Relaxed structures: YZn2O6

In YZn2O6, a fraction x of the Zn atoms was replaced by Fe. Every composition used one cell of 9 atoms with 2 of these sites, and the atoms and the lattice relaxed.

YZn2O6 (P-31m), relaxed in PBEsol (VASP):
{"group": "P-31m", "cell": {"a": 4.997, "c": 4.907}, "sites": [["O", "6k", 0, 0.3712, 0.2688], ["Y", "1a", 0, 0, 0], ["Zn", "2d", "1/3", "2/3", 0.5]]}

YZnFeO6 (P312), spin-polarized, relaxed in PBEsol (VASP):
{"group": "P312", "cell": {"a": 5.003, "c": 4.734}, "sites": [["Fe", "1d", "1/3", "2/3", 0.5], ["O", "6l", 0.0254, 0.3794, 0.2785], ["Y", "1a", 0, 0, 0], ["Zn", "1f", "2/3", "1/3", 0.5]]}
